Relaxed structures: AgCoNiAl3

Films of AgCoNiAl3 with (11-20) faces were cut to different thicknesses. Each has the bulk's composition, and bare surfaces. The in-plane lattice was held at the bulk's, and all atoms relaxed.

The (11-20) surface of AgCoNiAl3 (P3m1), 4.2 Å film, relaxed in PBE (VASP):
12
Lattice="5.3039 0 0 0 7.2487 0 0 0 15.0908" pbc="T T F"
Ag 5.277 3.604 6.118
Al 2.615 3.683 6.539
Al 0.913 6.138 6.53
Al 4.442 1.052 6.556
Ni 1.795 1.257 6.584
Co 3.523 6.012 6.714
Co 3.523 2.388 8.376
Al 4.442 4.676 8.535
Ni 1.795 4.882 8.506
Al 2.615 0.059 8.552
Al 0.913 2.513 8.561
Ag 5.277 7.228 8.973

The (11-20) surface of AgCoNiAl3 (P3m1), 6.3 Å film, relaxed in PBE (VASP):
18
Lattice="5.3039 0 0 0 7.2487 0 0 0 17.1815" pbc="T T F"
Ag 5.276 3.626 6.206
Al 1.012 6.111 6.347
Al 4.301 1.117 6.416
Al 2.637 3.645 6.577
Ni 1.789 1.241 6.686
Co 3.534 6.01 6.658
Co 3.494 2.392 8.591
Al 0.885 2.53 8.591
Al 4.369 4.733 8.591
Ni 1.813 4.872 8.591
Ag 0.032 7.226 8.591
Al 2.693 7.232 8.591
Ni 1.789 1.241 10.496
Co 3.534 6.01 10.523
Al 2.637 3.645 10.605
Al 4.301 1.117 10.766
Al 1.012 6.111 10.834
Ag 5.276 3.626 10.975

The (11-20) surface of AgCoNiAl3 (P3m1), 8.4 Å film, relaxed in PBE (VASP):
24
Lattice="5.3039 0 0 0 7.2487 0 0 0 19.2723" pbc="T T F"
Ag 5.247 3.629 6.17
Al 4.37 1.094 6.424
Al 0.96 6.116 6.381
Ni 1.867 1.202 6.629
Al 2.61 3.672 6.57
Co 3.473 6.041 6.65
Al 0.97 2.471 8.458
Al 4.301 4.786 8.503
Co 3.52 2.398 8.592
Al 2.683 7.235 8.61
Ni 1.81 4.864 8.691
Ag 0.012 7.233 8.678
Ni 1.81 1.24 10.581
Ag 0.012 3.609 10.594
Al 2.683 3.611 10.662
Co 3.52 6.022 10.68
Al 4.301 1.162 10.769
Al 0.97 6.096 10.814
Co 3.473 2.416 12.622
Ni 1.867 4.826 12.643
Al 2.61 0.047 12.703
Al 4.37 4.719 12.849
Al 0.96 2.492 12.891
Ag 5.247 0.004 13.102
